Relaxed structures: MnRh3Pt

Films of MnRh3Pt with (010) faces were cut to different thicknesses. Each has the bulk's composition, and bare surfaces. Indices refer to the conventional cell of the ordered crystal (P21/m). The in-plane lattice was held at the bulk's, and all atoms relaxed.

MnRh3Pt (P21/m), spin-polarized, not the ground state, relaxed in r2SCAN:
{"group": "P2_1/m", "cell": {"a": 6.02, "b": 3.846, "c": 6.1, "beta": 90.59}, "sites": [["Mn", "2e", 0.0561, 0.75, 0.338], ["Pt", "2e", 0.3376, 0.25, 0.4526], ["Rh", "2e", 0.1515, 0.25, 0.0451], ["Rh", "2e", 0.244, 0.75, 0.7548], ["Rh", "2e", 0.4527, 0.75, 0.1462]]}

The (010) surface of MnRh3Pt (P21/m), 3.8 Å film, spin-polarized, not the ground state, relaxed in PBEsol:
10
Lattice="6.0136 0 0 -0.0858 5.9326 0 0 0 14.8997" pbc="T T F"
Mn 2.06 0.285 6.445
Rh 4.504 1.401 6.571
Rh 0.851 2.73 6.583
Pt 3.232 3.93 6.558
Rh 5.586 5.047 6.604
Rh 0.342 0.886 8.295
Pt 2.696 2.002 8.342
Rh 5.077 3.203 8.317
Rh 1.424 4.531 8.329
Mn 3.868 5.648 8.455

The (010) surface of MnRh3Pt (P21/m), 3.8 Å film, spin-polarized, not the ground state, relaxed in r2SCAN (doubtful):
10
Lattice="6.0994 0.0129 0 -0.0743 6.0197 0 0 0 14.8997" pbc="T T F"
Mn 2.11 0.266 6.352
Rh 0.875 2.792 6.548
Rh 4.624 1.487 6.553
Pt 3.302 4.019 6.604
Rh 5.652 5.138 6.628
Rh 0.373 0.894 8.272
Pt 2.723 2.014 8.296
Rh 1.401 4.545 8.347
Rh 5.15 3.241 8.352
Mn 3.915 5.767 8.547

The (010) surface of MnRh3Pt (P21/m), 5.7 Å film, spin-polarized, not the ground state, relaxed in PBEsol:
15
Lattice="6.0136 0 0 -0.0858 5.9326 0 0 0 16.7993" pbc="T T F"
Mn 2.061 0.307 6.489
Rh 4.48 1.42 6.576
Rh 0.851 2.688 6.574
Pt 3.223 3.929 6.551
Rh 5.625 5.046 6.584
Rh 0.312 0.897 8.4
Pt 2.689 1.997 8.4
Rh 5.067 3.234 8.4
Rh 1.42 4.534 8.4
Mn 3.933 5.619 8.4
Rh 4.48 1.42 10.224
Rh 0.851 2.688 10.225
Pt 3.223 3.929 10.249
Rh 5.625 5.046 10.216
Mn 2.061 0.307 10.31

The (010) surface of MnRh3Pt (P21/m), 5.7 Å film, spin-polarized, not the ground state, relaxed in r2SCAN (doubtful):
15
Lattice="6.0994 0.0129 0 -0.0743 6.0197 0 0 0 16.7993" pbc="T T F"
Mn 2.096 0.305 6.381
Rh 4.603 1.488 6.544
Pt 3.269 3.981 6.541
Rh 0.875 2.749 6.566
Rh 5.704 5.137 6.564
Rh 0.302 0.905 8.4
Pt 2.739 2.011 8.4
Rh 5.151 3.28 8.4
Rh 1.407 4.567 8.4
Mn 3.953 5.709 8.4
Rh 0.875 2.749 10.233
Rh 5.704 5.137 10.235
Rh 4.603 1.488 10.255
Pt 3.269 3.981 10.259
Mn 2.096 0.305 10.418

The (010) surface of MnRh3Pt (P21/m), 7.6 Å film, spin-polarized, not the ground state, relaxed in PBEsol:
20
Lattice="6.0136 0 0 -0.0858 5.9326 0 0 0 18.699" pbc="T T F"
Mn 2.053 0.304 6.444
Rh 4.485 1.416 6.585
Rh 0.853 2.674 6.572
Pt 3.224 3.918 6.551
Rh 5.624 5.047 6.58
Rh 0.276 0.89 8.409
Pt 2.678 1.981 8.403
Rh 5.081 3.254 8.396
Rh 1.436 4.522 8.39
Mn 3.911 5.614 8.397
Mn 2.017 0.318 10.302
Rh 4.492 1.41 10.309
Rh 0.847 2.679 10.303
Pt 3.25 3.952 10.296
Rh 5.651 5.042 10.29
Rh 0.304 0.886 12.119
Pt 2.703 2.015 12.148
Rh 5.075 3.259 12.127
Rh 1.443 4.516 12.114
Mn 3.875 5.629 12.255

The (010) surface of MnRh3Pt (P21/m), 7.6 Å film, spin-polarized, not the ground state, relaxed in r2SCAN (doubtful):
20
Lattice="6.0994 0.0129 0 -0.0743 6.0197 0 0 0 18.699" pbc="T T F"
Mn 2.08 0.307 6.36
Rh 4.611 1.486 6.539
Pt 3.269 3.978 6.525
Rh 0.852 2.754 6.556
Rh 5.692 5.144 6.559
Rh 0.286 0.906 8.384
Pt 2.735 2.026 8.367
Rh 5.162 3.308 8.392
Rh 1.428 4.561 8.37
Mn 3.95 5.704 8.39
Mn 2.075 0.328 10.309
Rh 4.597 1.471 10.329
Rh 0.863 2.724 10.307
Pt 3.29 4.006 10.332
Rh 5.739 5.126 10.315
Rh 0.333 0.889 12.14
Rh 5.174 3.278 12.143
Pt 2.756 2.055 12.174
Rh 1.414 4.547 12.16
Mn 3.945 5.726 12.339
